Crystal record: ZrSi2C3 (Pmm2)

The starting structure is that of SiC (F-43m), with 1/3 of the Si replaced by Zr in one ordered arrangement.

How was it computed?
VASP relaxed the cell in HSE06, with PBE PAW potentials (C, Si, Zr_sv), a 520 eV cutoff, Gaussian smearing of 0.02 eV, 25% exact exchange screened at 0.2 1/Å, and energies, forces and stresses corrected to twice the k-points along each axis by r2SCAN's change. A copy was also relaxed with r2SCAN (VASP) and the machine-learned potential PET-OMAD-S.

Computing times, on virtual CPUs of a shared Intel Xeon server
Method | k-points | One run
HSE06 (VASP) | 5×2×4 | 9.1 min on 16 CPUs
r2SCAN (VASP) | 7×3×5 | 2.4 min on 1 CPU
MS-B86bl (VASP) | 7×3×5 | 2.5 min on 1 CPU
mBJ (VASP) | 7×3×5 | 16 min on 1 CPU
TPSSh (VASP) | 4×2×3 | 2.7 min on 8 CPUs
PET-OMAD-S | n/a | under 1 s on 1 CPU
One run is the wall time to compute the 12-atom cell from scratch, at fixed geometry with those k-points, plus any analysis of its bands, orbitals and charges, which differs between methods. Semilocal runs correct the energies, forces and stresses of HSE06 (VASP) for a coarse k-mesh, and a single run's time leaves them out.

The formation energy's elemental references include diamond-cubic C. The HSE06 k-mesh is coarse, which can put its gap about 0.05 eV off.

What does the calculation predict?
Property | HSE06 | r2SCAN | PET-OMAD-S
Band gap (eV) | 0.87 | 0.30 | n/a
Formation energy (eV/atom) | −0.051 | −0.129 | −0.018
Volume per atom (Å³) | 12.16 | 12.25 | 12.15
Bulk modulus (GPa) | n/a | n/a | 178

In HSE06 the gap is indirect; the conduction edge is mainly C p and Si p. PBEsol in the program VASP disagrees on the band gap, giving 0.00 eV. LDA in the program GPAW disagrees on the band gap, giving 0.03 eV.

What is known of its stability?
At 0 K, PBEsol in the program VASP finds it unstable, with imaginary vibration in a supercell of 24 atoms (down to 28i cm⁻¹).

Where are the atoms?
The crystal is orthorhombic (Pmm2). Its primitive cell in extended XYZ format, in Å:
12
Lattice="3.2167 0 0 0 9.7897 0 0 0 4.6344" pbc="T T T"
C 0 6.329 4.499
C 1.608 8.126 2.568
C 0 0 4.55
C 1.608 1.664 2.568
C 0 3.46 4.499
C 1.608 4.895 2.198
Si 1.608 3.368 3.452
Si 0 4.895 1.081
Si 1.608 6.422 3.452
Si 1.608 0 3.541
Zr 0 1.725 1.175
Zr 0 8.065 1.175